Crystal record: PbSi7C8 (P-4m2)

PbSi7C8 was modelled from SnSi7C8 (P-4m2; itself made from SiC by substitution) by replacing Sn by Pb.

Structure relaxed by r2SCAN in our DFT code. Also run on that structure: the hybrid HSE06 (VASP).

Computing times, on virtual CPUs of a shared AMD EPYC server
Method | k-points | One run
r2SCAN (our DFT code) | 8×8×2 | 57 s on 1 CPU
r2SCAN+rVV10 (our DFT code) | 8×8×2 | 34 s on 1 CPU
TASK (GPAW) | 8×8×2 | not given
HSE06 (VASP) | 5×5×1 | not given
DD-RSH-CAM (VASP) | 5×5×1 | not given
One run is the wall time to compute the 16-atom cell from scratch, at fixed geometry with those k-points, plus any analysis of its bands, orbitals and charges, which differs between methods. One run of DD-RSH-CAM (VASP) leaves out the run for its permittivity.

Spin-orbit coupling is left out of the properties listed below, though the crystal holds Pb. The formation energy's elemental references include diamond-cubic C. For the thermal conductivity, force constants were fitted to randomly displaced supercells, with k-meshes of their own, for the phonons' Boltzmann equation with three-phonon, four-phonon and isotope scattering. The crystal is perfect, ordered and at its 0 K volume, and conduction and scattering by electrons are left out. With r2SCAN or PBEsol, half of about 90 measured crystals came within a fifth and nine in ten within a factor of 2, not counting the softest and most anharmonic, for which no value is given. A random alloy can conduct several times less than an ordered one, and tens of times less if its masses differ widely. A learned potential lacks long-range dipole forces, and is typically 10 to 25% from DFT.

Method | Band gap (eV) | Formation energy (eV/atom) | Volume per atom (Å³) | Mean lattice thermal conductivity at 300 K (W/(m K))
r2SCAN | 0.95 | −0.059 | 11.15 | 137
HSE06 | 1.45 | n/a | n/a | n/a

In r2SCAN the gap is indirect; the valence edge is mainly C p; the conduction edge is mainly Si p and C s. Local-orbital WC in the program SIESTA disagrees on the band gap, giving 0.51 eV. The tight-binding model GFN1-xTB disagrees on the band gap, giving 1.85 eV.

At 0 K, r2SCAN finds no imaginary vibration at the zone centre.

data_PbSi7C8
_symmetry_space_group_name_H-M 'P-4m2'
_symmetry_Int_Tables_number 115
_cell_length_a 3.149
_cell_length_b 3.149
_cell_length_c 17.995
_cell_angle_alpha 90
_cell_angle_beta 90
_cell_angle_gamma 90
loop_
_atom_site_label
_atom_site_fract_x
_atom_site_fract_y
_atom_site_fract_z
C1 0 0.5 0.0596
C2 0.5 0 0.1788
C3 0 0.5 0.2981
C4 0.5 0 0.4143
Si1 0 0 0.2385
Si2 0.5 0.5 0.3581
Si3 0.5 0.5 0.1192
Si4 0 0 0
Pb1 0 0 0.5